Relaxed structures: CaCuO2

A uniaxial stress strained CaCuO2 along [100]. Positive strain is tensile. The atoms and the rest of the lattice relaxed, so that the only stress is the imposed one.

CaCuO2 (P4/mmm), -2% uniaxial strain along [100], relaxed in r2SCAN (our DFT code):
{"group": "Pmmm", "cell": {"a": 3.171, "b": 3.757, "c": 3.872}, "sites": [["Ca", "1a", 0, 0, 0], ["Cu", "1h", 0.5, 0.5, 0.5], ["O", "1d", 0.5, 0, 0.5], ["O", "1f", 0.5, 0.5, 0]]}

CaCuO2 (P4/mmm), -2% uniaxial strain along [100], relaxed in PBEsol (our DFT code):
{"group": "Pmmm", "cell": {"a": 3.157, "b": 3.741, "c": 3.855}, "sites": [["Ca", "1a", 0, 0, 0], ["Cu", "1h", 0.5, 0.5, 0.5], ["O", "1d", 0.5, 0, 0.5], ["O", "1f", 0.5, 0.5, 0]]}

CaCuO2 (P4/mmm), -2% uniaxial strain along [100], relaxed in MS-PBEl (VASP):
{"group": "Pmmm", "cell": {"a": 3.23, "b": 3.799, "c": 3.92}, "sites": [["Ca", "1a", 0, 0, 0], ["Cu", "1h", 0.5, 0.5, 0.5], ["O", "1d", 0.5, 0, 0.5], ["O", "1f", 0.5, 0.5, 0]]}

CaCuO2 (P4/mmm), -2% uniaxial strain along [100], relaxed in HSE06 (our DFT code):
{"group": "Pmmm", "cell": {"a": 3.179, "b": 3.766, "c": 3.89}, "sites": [["Ca", "1a", 0, 0, 0], ["Cu", "1h", 0.5, 0.5, 0.5], ["O", "1d", 0.5, 0, 0.5], ["O", "1f", 0.5, 0.5, 0]]}

CaCuO2 (P4/mmm), -2% uniaxial strain along [100], relaxed in rev-vdW-DF2 (CP2K):
{"group": "Pmmm", "cell": {"a": 3.187, "b": 3.802, "c": 3.919}, "sites": [["Ca", "1a", 0, 0, 0], ["Cu", "1h", 0.5, 0.5, 0.5], ["O", "1d", 0.5, 0, 0.5], ["O", "1f", 0.5, 0.5, 0]]}

CaCuO2 (P4/mmm), -1% uniaxial strain along [100], relaxed in r2SCAN (our DFT code):
{"group": "Pmmm", "cell": {"a": 3.167, "b": 3.795, "c": 3.852}, "sites": [["Ca", "1a", 0, 0, 0], ["Cu", "1h", 0.5, 0.5, 0.5], ["O", "1d", 0.5, 0, 0.5], ["O", "1f", 0.5, 0.5, 0]]}

CaCuO2 (P4/mmm), -1% uniaxial strain along [100], relaxed in PBEsol (our DFT code):
{"group": "Pmmm", "cell": {"a": 3.153, "b": 3.779, "c": 3.836}, "sites": [["Ca", "1a", 0, 0, 0], ["Cu", "1h", 0.5, 0.5, 0.5], ["O", "1d", 0.5, 0, 0.5], ["O", "1f", 0.5, 0.5, 0]]}

CaCuO2 (P4/mmm), -1% uniaxial strain along [100], relaxed in MS-PBEl (VASP):
{"group": "Pmmm", "cell": {"a": 3.226, "b": 3.838, "c": 3.896}, "sites": [["Ca", "1a", 0, 0, 0], ["Cu", "1h", 0.5, 0.5, 0.5], ["O", "1d", 0.5, 0, 0.5], ["O", "1f", 0.5, 0.5, 0]]}

CaCuO2 (P4/mmm), -1% uniaxial strain along [100], relaxed in HSE06 (our DFT code):
{"group": "Pmmm", "cell": {"a": 3.176, "b": 3.804, "c": 3.866}, "sites": [["Ca", "1a", 0, 0, 0], ["Cu", "1h", 0.5, 0.5, 0.5], ["O", "1d", 0.5, 0, 0.5], ["O", "1f", 0.5, 0.5, 0]]}

CaCuO2 (P4/mmm), -1% uniaxial strain along [100], relaxed in rev-vdW-DF2 (CP2K):
{"group": "Pmmm", "cell": {"a": 3.183, "b": 3.841, "c": 3.899}, "sites": [["Ca", "1a", 0, 0, 0], ["Cu", "1h", 0.5, 0.5, 0.5], ["O", "1d", 0.5, 0, 0.5], ["O", "1f", 0.5, 0.5, 0]]}

CaCuO2 (P4/mmm), +1% uniaxial strain along [100], relaxed in r2SCAN (our DFT code):
{"group": "Pmmm", "cell": {"a": 3.161, "b": 3.815, "c": 3.872}, "sites": [["Ca", "1a", 0, 0, 0], ["Cu", "1h", 0.5, 0.5, 0.5], ["O", "1d", 0.5, 0, 0.5], ["O", "1f", 0.5, 0.5, 0]]}

CaCuO2 (P4/mmm), +1% uniaxial strain along [100], relaxed in PBEsol (our DFT code):
{"group": "Pmmm", "cell": {"a": 3.147, "b": 3.799, "c": 3.855}, "sites": [["Ca", "1a", 0, 0, 0], ["Cu", "1h", 0.5, 0.5, 0.5], ["O", "1d", 0.5, 0, 0.5], ["O", "1f", 0.5, 0.5, 0]]}

CaCuO2 (P4/mmm), +1% uniaxial strain along [100], relaxed in MS-PBEl (VASP):
{"group": "Pmmm", "cell": {"a": 3.221, "b": 3.858, "c": 3.915}, "sites": [["Ca", "1a", 0, 0, 0], ["Cu", "1h", 0.5, 0.5, 0.5], ["O", "1d", 0.5, 0, 0.5], ["O", "1f", 0.5, 0.5, 0]]}

CaCuO2 (P4/mmm), +1% uniaxial strain along [100], relaxed in HSE06 (our DFT code):
{"group": "Pmmm", "cell": {"a": 3.172, "b": 3.82, "c": 3.881}, "sites": [["Ca", "1a", 0, 0, 0], ["Cu", "1h", 0.5, 0.5, 0.5], ["O", "1d", 0.5, 0, 0.5], ["O", "1f", 0.5, 0.5, 0]]}

CaCuO2 (P4/mmm), +1% uniaxial strain along [100], relaxed in rev-vdW-DF2 (CP2K):
{"group": "Pmmm", "cell": {"a": 3.179, "b": 3.862, "c": 3.919}, "sites": [["Ca", "1a", 0, 0, 0], ["Cu", "1h", 0.5, 0.5, 0.5], ["O", "1d", 0.5, 0, 0.5], ["O", "1f", 0.5, 0.5, 0]]}

CaCuO2 (P4/mmm), +2% uniaxial strain along [100], relaxed in r2SCAN (our DFT code):
{"group": "Pmmm", "cell": {"a": 3.159, "b": 3.798, "c": 3.91}, "sites": [["Ca", "1a", 0, 0, 0], ["Cu", "1h", 0.5, 0.5, 0.5], ["O", "1d", 0.5, 0, 0.5], ["O", "1f", 0.5, 0.5, 0]]}

CaCuO2 (P4/mmm), +2% uniaxial strain along [100], relaxed in PBEsol (our DFT code):
{"group": "Pmmm", "cell": {"a": 3.145, "b": 3.782, "c": 3.893}, "sites": [["Ca", "1a", 0, 0, 0], ["Cu", "1h", 0.5, 0.5, 0.5], ["O", "1d", 0.5, 0, 0.5], ["O", "1f", 0.5, 0.5, 0]]}

CaCuO2 (P4/mmm), +2% uniaxial strain along [100], relaxed in MS-PBEl (VASP):
{"group": "Pmmm", "cell": {"a": 3.219, "b": 3.841, "c": 3.954}, "sites": [["Ca", "1a", 0, 0, 0], ["Cu", "1h", 0.5, 0.5, 0.5], ["O", "1d", 0.5, 0, 0.5], ["O", "1f", 0.5, 0.5, 0]]}

CaCuO2 (P4/mmm), +2% uniaxial strain along [100], relaxed in HSE06 (our DFT code):
{"group": "Pmmm", "cell": {"a": 3.171, "b": 3.799, "c": 3.919}, "sites": [["Ca", "1a", 0, 0, 0], ["Cu", "1h", 0.5, 0.5, 0.5], ["O", "1d", 0.5, 0, 0.5], ["O", "1f", 0.5, 0.5, 0]]}

CaCuO2 (P4/mmm), +2% uniaxial strain along [100], relaxed in rev-vdW-DF2 (CP2K):
{"group": "Pmmm", "cell": {"a": 3.177, "b": 3.845, "c": 3.958}, "sites": [["Ca", "1a", 0, 0, 0], ["Cu", "1h", 0.5, 0.5, 0.5], ["O", "1d", 0.5, 0, 0.5], ["O", "1f", 0.5, 0.5, 0]]}

CaCuO2 (P4/mmm), +2% uniaxial strain along [100], other dimensions held, relaxed in r2SCAN (our DFT code):
{"group": "Pmmm", "cell": {"a": 3.164, "b": 3.833, "c": 3.91}, "sites": [["Ca", "1a", 0, 0, 0], ["Cu", "1h", 0.5, 0.5, 0.5], ["O", "1d", 0.5, 0, 0.5], ["O", "1f", 0.5, 0.5, 0]]}

CaCuO2 (P4/mmm), +2% uniaxial strain along [100], other dimensions held, relaxed in PBEsol (our DFT code):
{"group": "Pmmm", "cell": {"a": 3.15, "b": 3.817, "c": 3.893}, "sites": [["Ca", "1a", 0, 0, 0], ["Cu", "1h", 0.5, 0.5, 0.5], ["O", "1d", 0.5, 0, 0.5], ["O", "1f", 0.5, 0.5, 0]]}

CaCuO2 (P4/mmm), +2% uniaxial strain along [100], other dimensions held, relaxed in MS-PBEl (VASP):
{"group": "Pmmm", "cell": {"a": 3.223, "b": 3.876, "c": 3.954}, "sites": [["Ca", "1a", 0, 0, 0], ["Cu", "1h", 0.5, 0.5, 0.5], ["O", "1d", 0.5, 0, 0.5], ["O", "1f", 0.5, 0.5, 0]]}

CaCuO2 (P4/mmm), +2% uniaxial strain along [100], other dimensions held, relaxed in HSE06 (our DFT code):
{"group": "Pmmm", "cell": {"a": 3.173, "b": 3.842, "c": 3.919}, "sites": [["Ca", "1a", 0, 0, 0], ["Cu", "1h", 0.5, 0.5, 0.5], ["O", "1d", 0.5, 0, 0.5], ["O", "1f", 0.5, 0.5, 0]]}

CaCuO2 (P4/mmm), +2% uniaxial strain along [100], other dimensions held, relaxed in rev-vdW-DF2 (CP2K):
{"group": "Pmmm", "cell": {"a": 3.181, "b": 3.88, "c": 3.958}, "sites": [["Ca", "1a", 0, 0, 0], ["Cu", "1h", 0.5, 0.5, 0.5], ["O", "1d", 0.5, 0, 0.5], ["O", "1f", 0.5, 0.5, 0]]}
